Monoclinic Cu2Co2TeO6 from first principles

This crystal was modelled from Ag2Zn2TeO6 (C2/m) by replacing Zn by Co, then replacing Ag by Cu.

Method
VASP relaxed the cell in r2SCAN, with PBE PAW potentials (O, Co, Cu, Te), a 520 eV cutoff, Gaussian smearing of 0.1 eV. That geometry also served for the hybrid HSE06 (VASP). A copy was also relaxed with PBEsol (VASP).

Computing times, on virtual CPUs of a shared AMD EPYC server
Method | k-points | One run
r2SCAN (VASP) | 7×7×5 | not given
PBEsol (VASP) | 7×7×5 | not given
OFR2 (VASP) | 7×7×5 | not given
r2SCAN+rVV10 (VASP) | 7×7×5 | not given
HSE06 (VASP) | 4×4×3 | not given
PBEsol+DMFT (w2dynamics) | 8×8×6 | 15 min on 8 CPUs
One run is the wall time to compute the 11-atom cell from scratch, at fixed geometry with those k-points, plus any analysis of its bands, orbitals and charges, which differs between methods. DMFT's k-points and times are for primitive cells, which can have fewer atoms, and one run covers its bands and all the iterations of its loop.

Spin-orbit coupling is left out of the properties listed below, though the crystal holds Te. Bulk Cu2Co2TeO6 was computed with parallel spins. At its relaxed geometry under PBEsol, one antiparallel start ends about 60 meV per magnetic atom higher, and no other order was tried.

Structure
The crystal is monoclinic (C2/m). Its primitive cell in fractional coordinates:
a, b, c = 5.331, 5.331, 5.963 Å; α, β, γ = 97.59°, 97.59°, 119.85°
O 0.3577 0.3577 0.6701
O 0.6423 0.6423 0.3299
O 0.9413 0.2593 0.3198
O 0.0587 0.7407 0.6802
O 0.7407 0.0587 0.6802
O 0.2593 0.9413 0.3198
Co 0.6606 0.3394 0.5
Co 0.3394 0.6606 0.5
Cu 0.8422 0.1578 0
Cu 0.1578 0.8422 0
Te 0 0 0.5

Properties
Band gap (eV): r2SCAN gives 0.71, HSE06 gives 1.88, PBEsol gives 0.00
Formation energy (eV/atom): r2SCAN gives −0.993, PBEsol gives −0.739
Spin moment per atom (μB): r2SCAN gives 0.55, HSE06 gives 0.55, PBEsol gives 0.55
Volume per atom (Å³): r2SCAN gives 12.89, PBEsol gives 12.56

In r2SCAN the valence edge is mainly Co d and Cu d; the conduction edge is mainly Co d, O p and Cu d. The machine-learned potential MACE-MPA-0 disagrees on the volume per atom, giving 13.86 Å³. Dynamical mean-field theory (PBEsol+DMFT in w2dynamics; U = 8.1 eV and J = 0.88 eV on Co d; a static U of 8 eV on O p and 2 eV on Te p) describes the paramagnet at 600 K. Such results depend on U and J, and a gap is typically 0.6 eV off. The paramagnet is an insulator, whose states are 3% Co d just below the gap and 2% just above. It has a gap of about 0.8 eV and unscreened d moments of up to 2.9 μB.

Stability
At 0 K, the machine-learned potential MACE-MPA-0 finds no imaginary vibration in a supercell of 44 atoms.